Crystal record: SnCd3Se2Te2 (P4mm)

This crystal was built from SnGe3Se2Te2 (Pm; itself made from GeSe by substitution) by replacing Ge by Cd.

The geometry is from rev-vdW-DF2 (Quantum ESPRESSO, 60 Ry cutoff) under symmetry constraints. Single-point runs followed with r2SCAN+rVV10 (VASP).

Computing times, on virtual CPUs of a shared server
Method | k-points | One run
rev-vdW-DF2 (Quantum ESPRESSO) | 9×9×3 | 5.1 min on 8 CPUs
r2SCAN+rVV10 (VASP) | 9×9×3 | not given
One run is the wall time to compute the 8-atom cell from scratch, at fixed geometry with those k-points, plus any analysis of its bands, orbitals and charges, which differs between methods.

An atom moved by 0.9 Å as the cell relaxed, so its bonds may not be those that it was built with. The cell's proportions changed by 43% as it relaxed. The density of states is a broadened average over interpolated bands, and can be 20% or more from the value at the Fermi level itself.

Tetragonal, P4mm (No. 99), with a = 4.216 Å, c = 11.905 Å
Cd 1a (0, 0, 0.1148), 1b (1/2, 1/2, 0.8712), 1b (1/2, 1/2, 0.3847)
Se 1a (0, 0, 0.8732), 1b (1/2, 1/2, 0.6329)
Sn 1a (0, 0, 0.6362)
Te 1b (1/2, 1/2, 0.1164), 1a (0, 0, 0.3707)

Formation energy (eV/atom): rev-vdW-DF2 gives −0.373
Volume per atom (Å³): rev-vdW-DF2 gives 26.45
Density of states at E_F (states/eV per atom): rev-vdW-DF2 gives 0.28, r2SCAN+rVV10 gives 0.20

It has no band gap in rev-vdW-DF2.